Computed properties of NiMn2Te4 (Fd-3m)

The starting structure is that of NiCo2S4 (Fd-3m), with S replaced by Te and Co replaced by Mn.

Method
We optimised the atoms and lattice with plane-wave PBE in Quantum ESPRESSO, keeping the symmetry. We then ran LDA (VASP) on the result. For comparison we relaxed it with the machine-learned potential SevenNet-l3i5.

Computing times, on virtual CPUs of a shared server
Method | k-points | One run
PBE (Quantum ESPRESSO) | 5×5×5 | 3.9 min on 8 CPUs
LDA (VASP) | 5×5×5 | not given
SevenNet-l3i5 | n/a | under 1 s on 1 CPU
One run is the wall time to compute the 14-atom cell from scratch, at fixed geometry with those k-points, plus any analysis of its bands, orbitals and charges, which differs between methods.

The density of states is a broadened average over interpolated bands, and can be 20% or more from the value at the Fermi level itself. The formation energy's elemental references include antiferromagnetic fcc Mn. The spins were started parallel, and another order may lie lower.

Properties
Formation energy (eV/atom): SevenNet-l3i5 gives −0.165
Spin moment per atom (μB): LDA gives 0.80
Volume per atom (Å³): SevenNet-l3i5 gives 23.83
Bulk modulus (GPa): SevenNet-l3i5 gives 44
Density of states within 0.4 eV of E_F (states/eV per atom): LDA gives 0.74

Stability
At 0 K, SevenNet-l3i5 finds no imaginary vibration at the zone centre.

Structure
The crystal is cubic (Fd-3m). Its primitive cell in extended XYZ format, in Å:
14
Lattice="0 5.5646 5.5646 5.5646 0 5.5646 5.5646 5.5646 0" pbc="T T T"
Mn 4.173 1.391 4.173
Mn 4.173 4.173 1.391
Mn 1.391 1.391 1.391
Mn 1.391 4.173 4.173
Ni 8.347 8.347 8.347
Ni 5.565 5.565 5.565
Te 6.905 9.789 6.905
Te 7.007 7.007 4.122
Te 4.122 4.122 4.122
Te 4.122 7.007 7.007
Te 9.789 9.789 9.789
Te 9.789 6.905 6.905
Te 7.007 4.122 7.007
Te 6.905 6.905 9.789